Crystal record: ScZrZn6 (P-6m2)

This crystal was derived from YZrZn6 (P-6m2) by replacing Y by Sc.

We optimised the atoms and lattice with plane-wave r2SCAN in our DFT code, keeping the symmetry. We then ran the hybrid HISS+SOC (our DFT code) on the result. For comparison we relaxed it with PBEsol (our DFT code).

Computing times, on virtual CPUs of a shared AMD EPYC server
Method | k-points | One run
r2SCAN (our DFT code) | 8×8×9 | 78 s on 1 CPU
r2SCAN (VASP) | 8×8×9 | not given
PBEsol (our DFT code) | 8×8×9 | 36 s on 1 CPU
OFR2 (VASP) | 8×8×9 | not given
r2SCAN+D3(BJ)-ATM (our DFT code) | 8×8×9 | 1.9 min on 1 CPU
HSE06 (our DFT code) | 7×7×7 | 74 s on 6 CPUs
HISS+SOC (our DFT code) | 7×7×7 | 3.8 min on 16 CPUs
One run is the wall time to compute the 8-atom cell from scratch, at fixed geometry with those k-points, plus any analysis of its bands, orbitals and charges, which differs between methods.

The resistivity is only the part that phonons cause in a perfect, ordered crystal, by the Boltzmann equation with harmonic phonons and no thermal expansion. In tests, half of 74 compounds measured 1.1 to 2 times r2SCAN's value, or 1.2 to 2.1 times PBEsol's, in part from their defects. A quarter measured more, carbides often several times as much, and a few about a third less than was computed. The mean over directions is the inverse of the mean conductivity, and is near a polycrystal's value. HISS+SOC tends to make a metal's bands too wide and its moments too large, so a GGA is often nearer to measurement. HISS is a doubly range-separated hybrid on PBE, with exact exchange only at middle range. The density of states is a broadened average over interpolated bands, and can be 20% or more from the value at the Fermi level itself.

The crystal is hexagonal (P-6m2). Its primitive cell in fractional coordinates:
a, b, c = 5.846, 5.846, 4.333 Å; α, β, γ = 90°, 90°, 120°
Zn 0.5103 0.4897 0
Zn 0.9793 0.4897 0
Zn 0.5103 0.0207 0
Zn 0.825 0.175 0.5
Zn 0.3501 0.175 0.5
Zn 0.825 0.6499 0.5
Sc 0 0 0
Zr 0.3333 0.6667 0.5

At 0 K, PBEsol finds no imaginary vibration in a supercell of 96 atoms.

Formation energy (eV/atom): r2SCAN gives −0.327, PBEsol gives −0.312
Volume per atom (Å³): r2SCAN gives 16.03, PBEsol gives 15.68
Resistivity from phonons at 300 K (mean over directions), in μΩ cm: PBEsol gives 26.6
Bulk modulus (GPa): PBEsol gives 103
Density of states at E_F (states/eV per atom): r2SCAN gives 0.37, PBEsol gives 0.39, HISS+SOC gives 0.30
Shear modulus (GPa): PBEsol gives 29

It has no band gap in r2SCAN, and the states at the Fermi level are mainly Zr d, Sc d and Zn p. It has none in HSE06 or HISS+SOC either.